Relaxed structures: BaSrHf2O6

Biaxial strain was applied to BaSrHf2O6 in the (001) plane. Positive strain is tensile. The atoms and the rest of the lattice relaxed, so that the only stress is the imposed one.

BaSrHf2O6 (P4/mmm), +3% biaxial strain in the (001) plane, relaxed in PBEsol (VASP):
{"group": "P4/mmm", "cell": {"a": 4.249, "c": 8.148}, "sites": [["Ba", "1b", 0, 0, 0.5], ["Hf", "2h", 0.5, 0.5, 0.2471], ["O", "1c", 0.5, 0.5, 0], ["O", "1d", 0.5, 0.5, 0.5], ["O", "4i", 0, 0.5, 0.244], ["Sr", "1a", 0, 0, 0]]}

BaSrHf2O6 (P4/mmm), +3% biaxial strain in the (001) plane, other dimensions held, relaxed in PBEsol (VASP):
{"group": "P4/mmm", "cell": {"a": 4.249, "c": 8.249}, "sites": [["Ba", "1b", 0, 0, 0.5], ["Hf", "2h", 0.5, 0.5, 0.2469], ["O", "1c", 0.5, 0.5, 0], ["O", "1d", 0.5, 0.5, 0.5], ["O", "4i", 0, 0.5, 0.244], ["Sr", "1a", 0, 0, 0]]}
